Relaxed structures: MgSiP2O8

One point defect at a time was put into MgSiP2O8: P vacancy (site 1 of 2); P vacancy (site 2 of 2); O interstitial. The perfect cell has 24 atoms. Its lattice was held, and the atoms relaxed.

MgSiP2O8 (Amm2), relaxed in PBEsol (VASP):
{"group": "Amm2", "cell": {"a": 5.72, "b": 6.185, "c": 6.977}, "sites": [["Mg", "2a", 0, 0, 0.0689], ["O", "4c", 0.2249, 0, 0.8198], ["O", "4c", 0.3084, 0, 0.167], ["O", "4d", 0, 0.1959, 0.555], ["O", "4e", 0.5, 0.2049, 0.4481], ["P", "2a", 0, 0, 0.6778], ["P", "2b", 0.5, 0, 0.3253], ["Si", "2b", 0.5, 0, 0.9481]]}

A neutral P vacancy (site 1 of 2) in MgSiP2O8 (Amm2), 24-atom cell, spin-polarized, relaxed in PBEsol (VASP) (doubtful):
{"group": "Imm2", "cell": {"a": 6.185, "b": 11.44, "c": 6.977}, "sites": [["Mg", "2a", 0, 0, 0.0136], ["Mg", "2b", 0, 0.5, 0.9195], ["O", "4c", 0.0988, 0, 0.4847], ["O", "4c", 0.198, 0.5, 0.4376], ["O", "4d", 0, 0.1436, 0.1917], ["O", "4d", 0, 0.1524, 0.8311], ["O", "4d", 0, 0.3486, 0.817], ["O", "4d", 0, 0.3961, 0.1594], ["O", "8e", 0.201, 0.2412, 0.5404], ["P", "2b", 0, 0.5, 0.3167], ["P", "4d", 0, 0.244, 0.6676], ["Si", "4d", 0, 0.2543, 0.0441]]}

A neutral P vacancy (site 2 of 2) in MgSiP2O8 (Amm2), 24-atom cell, spin-polarized, relaxed in r2SCAN (VASP):
{"group": "Imm2", "cell": {"a": 6.159, "b": 11.375, "c": 6.929}, "sites": [["Mg", "4d", 0, 0.2567, 0.0828], ["O", "4c", 0.2088, 0, 0.4432], ["O", "4c", 0.2317, 0.5, 0.4467], ["O", "4d", 0, 0.1001, 0.1805], ["O", "4d", 0, 0.1471, 0.8354], ["O", "4d", 0, 0.365, 0.8027], ["O", "4d", 0, 0.4413, 0.157], ["O", "8e", 0.198, 0.2386, 0.558], ["P", "2a", 0, 0, 0.3271], ["P", "4d", 0, 0.2454, 0.6784], ["Si", "2a", 0, 0, 0.9563], ["Si", "2b", 0, 0.5, 0.9057]]}

A neutral P vacancy (site 2 of 2) in MgSiP2O8 (Amm2), 24-atom cell, spin-polarized, relaxed in PBEsol (VASP):
{"group": "Imm2", "cell": {"a": 6.185, "b": 11.44, "c": 6.977}, "sites": [["Mg", "4d", 0, 0.2396, 0.9074], ["O", "4c", 0.2069, 0.5, 0.5548], ["O", "4c", 0.2375, 0, 0.5779], ["O", "4d", 0, 0.0604, 0.8423], ["O", "4d", 0, 0.1304, 0.1999], ["O", "4d", 0, 0.3464, 0.1588], ["O", "4d", 0, 0.4011, 0.8236], ["O", "8e", 0.1979, 0.26, 0.4408], ["P", "2b", 0, 0.5, 0.6717], ["P", "4d", 0, 0.2505, 0.3189], ["Si", "2a", 0, 0, 0.0838], ["Si", "2b", 0, 0.5, 0.0393]]}

A neutral O interstitial in MgSiP2O8 (Amm2), 24-atom cell, relaxed in r2SCAN (VASP):
25
Lattice="-4.5547 0 4.1451 4.6637 0 5.1245 0.0545 5.6873 4.6348" pbc="T T T"
O -0.746 1.759 3.755
Mg -0.257 0.029 4.292
Si 0.302 2.844 4.907
O -3.682 1.056 5.104
O -3.314 2.844 5.509
O 0.941 1.362 5.609
O 0.941 4.325 5.609
O 3.09 0.076 6.182
O -0.978 2.844 6.16
P 1.628 0.136 6.364
P 1.628 5.552 6.364
O 3.461 2.844 6.558
P -1.419 2.844 7.591
O 1.31 0.076 7.802
O 1.31 5.611 7.802
O -2.885 2.844 7.895
P 3.16 2.844 8.048
O 1.649 2.844 8.207
O -0.676 1.743 8.407
O -0.676 3.945 8.407
O 3.918 3.928 8.88
Si 0.256 2.844 9.431
Mg 4.406 5.658 9.417
O 0.982 4.631 10.229
O -1.465 5.611 10.327

A neutral O interstitial in MgSiP2O8 (Amm2), 24-atom cell, relaxed in PBEsol (VASP):
25
Lattice="-4.5739 0 4.1626 4.6963 0 5.1604 0.0612 5.72 4.6615" pbc="T T T"
O -0.739 1.771 3.783
Mg -0.253 0.029 4.316
Si 0.303 2.86 4.927
O -3.693 1.069 5.13
O -3.32 2.86 5.54
O 0.941 1.363 5.629
O 0.941 4.357 5.629
O 3.117 0.087 6.22
O -0.975 2.86 6.193
P 1.643 0.14 6.4
P 1.643 5.58 6.4
O 3.486 2.86 6.599
P -1.41 2.86 7.639
O 1.325 0.087 7.85
O -2.89 2.86 7.936
O 1.325 5.633 7.85
P 3.19 2.86 8.1
O 1.668 2.86 8.253
O -0.661 1.752 8.462
O -0.661 3.968 8.462
O 3.958 3.949 8.943
Si 0.276 2.86 9.492
Mg 4.443 5.691 9.476
O 1.003 4.651 10.291
O -1.457 5.633 10.382
